Monoclinic YFe2Cu5Al5 from first principles

The starting structure is that of YCu5Al7 (Imm2), with the Al on one of its sites replaced by Fe.

Method
VASP relaxed the atoms and the lattice in PBE, with PBE PAW potentials (Al, Fe_pv, Cu, Y_sv), a 520 eV cutoff, Gaussian smearing of 0.1 eV and 4×4×4 k-points along the computed cell's own vectors. The spins are collinear and spin–orbit coupling is left out, so no moment has an orbital part. An atom's moment is the part within a sphere round it, so the atoms' moments needn't add up to the cell's. In a test, such moments on V to Ni lay typically 0.2 to 0.4 μB from measured ordered moments. In a test, a search of spin orders like the one below ended with antiparallel spins for three in four known antiferromagnets, and with parallel ones for seven in eight ferromagnets.

Computing times, on virtual CPUs of a shared server
Method | k-points | Work | Runs | Total CPU time
PBE (VASP) | 4×4×4 | 1 cell of 26 atoms, relaxed | 10 | 12 h
A total includes any relaxation, mostly from another method's geometry, and further runs for band edges, spin states, other properties or references, whose cells and meshes can differ.

The relaxed crystal lies within 0.1 Å of the higher symmetry Imm2. In a test of crystals so near a higher symmetry, about one in twenty had stopped over 1 meV per atom short of its minimum. The PBE formation energy is against the pure elements, each relaxed by the same method, and has no fitted corrections. In a test on known compounds, such values lay typically 0.05 eV per atom from measured enthalpies, and over 0.18 in one case of ten. It doesn't show whether the crystal is stable against other compounds.

Structure
The crystal is monoclinic (Cm). Its 26-atom cell in POSCAR format:
YFe2Cu5Al5
1.0
2.4643 -4.2688 -4.4262
-2.4643 -4.2688 4.4262
-7.4114 -4.2688 -4.4364
Al Fe Cu Y
10 4 10 2
Direct
0.6792 0.6442 0.6766
0.8221 0.3534 0.8245
0.8479 0.339 0.5031
0.158 0.649 0.5031
0.3434 0.8128 0.8438
0.1792 0.6442 0.1766
0.3221 0.3534 0.3245
0.3479 0.339 0.0031
0.658 0.649 0.0031
0.8434 0.8128 0.3438
0.0197 0.7677 0.7505
0.4818 0.2298 0.7505
0.5197 0.7677 0.2505
0.9818 0.2298 0.2505
0.255 0.5003 0.7514
0.0045 0.5002 0.0012
0.7483 0.9936 0.7514
0.4986 0.9943 0.0012
0.1451 0.2089 0.646
0.755 0.5003 0.2514
0.5045 0.5002 0.5012
0.2483 0.9936 0.2514
0.9986 0.9943 0.5012
0.6451 0.2089 0.146
0.4965 0.0068 0.4967
0.9965 0.0068 0.9967

Spin moments in μB, in the same order of atoms:
PBE: 0.00 0.00 0.00 0.00 0.00 0.00 0.00 0.00 0.00 0.00 1.92 −1.92 −1.92 1.92 −0.01 0.01 0.01 −0.01 0.00 0.01 −0.01 −0.01 0.01 0.00 0.00 0.00

Results
Property | Method and value
Net spin moment of the 26-atom cell | PBE gives 0.00 μB
Formation energy | PBE gives −0.235 eV/atom
Volume | PBE gives 14.36 Å³ per atom

In PBE the state given has antiparallel spins that cancel, and no gap or one of under 0.1 eV. Its spins started with sizes of 3 μB on Fe. The cell was doubled to hold this order. The crystal was first relaxed from a start with parallel spins, and two other patterns of signs were then tried at that geometry. The lower lay 63 meV per atom of Fe below the first state, so it was relaxed in its turn and is the one given. The first had parallel spins, with a net moment of 2.95 μB for this cell. An order that wasn't tried may lie lower. The relaxation kept the symmetry of the atoms and their starting spins. Any distortions of under 0.02 Å were then averaged out. The crystal started in the space group Imm2 and ended in Cm. That change may belong to this one state at 0 K, and need not be seen in a sample.